Computed properties of Hf4SnO10 (C2/m)

Hf4SnO10 was derived from Hf4ZrO10 (C2/m; itself made from HfO2 by substitution) by replacing Zr by Sn.

PBEsol: plane-wave DFT (VASP), gave the structure
MACE-MPA-0: machine-learned potential, relaxed for itself
r2SCAN: meta-GGA DFT (VASP), at the PBEsol geometry

Computing times, on virtual CPUs of a shared server
Method | k-points | One run
PBEsol (VASP) | 7×7×7 | 3.9 min on 4 CPUs
r2SCAN (VASP) | 7×7×7 | 4.9 min on 8 CPUs
MACE-MPA-0 | n/a | under 1 s on 1 CPU
One run is the wall time to compute the 15-atom cell from scratch, at fixed geometry with those k-points, plus any analysis of its bands, orbitals and charges, which differs between methods.

A machine-learned potential finds that this structure, once disturbed, distorts and gains at least 57 meV per atom.

The crystal is monoclinic (C2/m). Its primitive cell in fractional coordinates:
a, b, c = 3.539, 6.186, 7.966 Å; α, β, γ = 75.38°, 102.83°, 106.62°
O 0.9003 0.4502 0.3503
O 0.0997 0.5498 0.6497
O 0.3002 0.6494 0.9511
O 0.5011 0.7484 0.2537
O 0.7017 0.8506 0.5529
O 0.8999 0.951 0.8487
O 0.1001 0.049 0.1513
O 0.2983 0.1494 0.4471
O 0.4989 0.2516 0.7463
O 0.6998 0.3506 0.0489
Sn 0.5 0 0
Hf 0.6989 0.5985 0.7994
Hf 0.1006 0.7995 0.4018
Hf 0.8994 0.2005 0.5982
Hf 0.3011 0.4015 0.2006

Band gap (eV): PBEsol gives 2.69, r2SCAN gives 3.26
Formation energy (eV/atom): PBEsol gives −3.194, MACE-MPA-0 gives −3.239
Volume per atom (Å³): PBEsol gives 10.64, MACE-MPA-0 gives 10.95
Bulk modulus (GPa): MACE-MPA-0 gives 247

In PBEsol the gap is nearly direct; the valence edge is mainly O p; the conduction edge is mainly Hf d, Sn s and O p.

At 0 K, MACE-MPA-0 finds it unstable, with imaginary vibration in a supercell of 60 atoms (down to 199i cm⁻¹).